Relaxed structures: MgGa2Te4

In MgGa2Te4, every Ga atom was replaced by Al or In. Each began in the structure of MgGa2Te4, and the atoms and the lattice relaxed within its symmetry.

MgGa2Te4 (P-42m), relaxed in LDA (Quantum ESPRESSO):
{"group": "P-42m", "cell": {"a": 5.899, "c": 6.08}, "sites": [["Ga", "2f", 0, 0.5, 0.5], ["Mg", "1a", 0, 0, 0], ["Te", "4n", 0.2773, 0.2773, 0.239]]}

MgAl2Te4 (P-42m), relaxed in PBEsol (our DFT code):
{"group": "P-42m", "cell": {"a": 5.942, "c": 6.268}, "sites": [["Al", "2f", 0, 0.5, 0.5], ["Mg", "1a", 0, 0, 0], ["Te", "4n", 0.2742, 0.2742, 0.2456]]}

MgAl2Te4 (P-42m), relaxed in LDA (Quantum ESPRESSO):
{"group": "P-42m", "cell": {"a": 5.893, "c": 6.158}, "sites": [["Al", "2f", 0, 0.5, 0.5], ["Mg", "1a", 0, 0, 0], ["Te", "4n", 0.2758, 0.2758, 0.2418]]}

MgIn2Te4 (P-42m), relaxed in PBEsol (our DFT code):
{"group": "P-42m", "cell": {"a": 6.227, "c": 6.237}, "sites": [["In", "2f", 0, 0.5, 0.5], ["Mg", "1a", 0, 0, 0], ["Te", "4n", 0.2754, 0.2754, 0.2221]]}

MgIn2Te4 (P-42m), relaxed in LDA (Quantum ESPRESSO):
{"group": "P-42m", "cell": {"a": 6.159, "c": 6.12}, "sites": [["In", "2f", 0, 0.5, 0.5], ["Mg", "1a", 0, 0, 0], ["Te", "4n", 0.2774, 0.2774, 0.2184]]}

MgAl2Te4 (P-42m), held on the lattice of MgGa2Te4, relaxed in r2SCAN (our DFT code):
{"group": "P-42m", "cell": {"a": 5.993, "c": 6.336}, "sites": [["Al", "2f", 0, 0.5, 0.5], ["Mg", "1a", 0, 0, 0], ["Te", "4n", 0.2693, 0.2693, 0.2504]]}

MgAl2Te4 (P-42m), held on the lattice of MgGa2Te4, relaxed in PBEsol (our DFT code):
{"group": "P-42m", "cell": {"a": 5.953, "c": 6.204}, "sites": [["Al", "2f", 0, 0.5, 0.5], ["Mg", "1a", 0, 0, 0], ["Te", "4n", 0.2748, 0.2748, 0.2441]]}

MgAl2Te4 (P-42m), held on the lattice of MgGa2Te4, relaxed in LDA (Quantum ESPRESSO):
{"group": "P-42m", "cell": {"a": 5.899, "c": 6.08}, "sites": [["Al", "2f", 0, 0.5, 0.5], ["Mg", "1a", 0, 0, 0], ["Te", "4n", 0.2767, 0.2767, 0.2398]]}
